Relaxed structures: Ta3AlC2

In Ta3AlC2, every Ta atom was replaced by Ti or Nb. Each began in the structure of Ta3AlC2, and the atoms and the lattice relaxed within its symmetry.

Ta3AlC2 (P63/mmc), relaxed in PBE (CP2K):
{"group": "P6_3/mmc", "cell": {"a": 3.093, "c": 19.223}, "sites": [["Al", "2b", 0, 0, 0.25], ["C", "4f", "1/3", "2/3", 0.5681], ["Ta", "2a", 0, 0, 0], ["Ta", "4f", "1/3", "2/3", 0.1338]]}

Nb3AlC2 (P63/mmc), relaxed in PBE (CP2K):
{"group": "P6_3/mmc", "cell": {"a": 3.132, "c": 19.259}, "sites": [["Al", "2b", 0, 0, 0.25], ["C", "4f", "1/3", "2/3", 0.5691], ["Nb", "2a", 0, 0, 0], ["Nb", "4f", "1/3", "2/3", 0.1332]]}
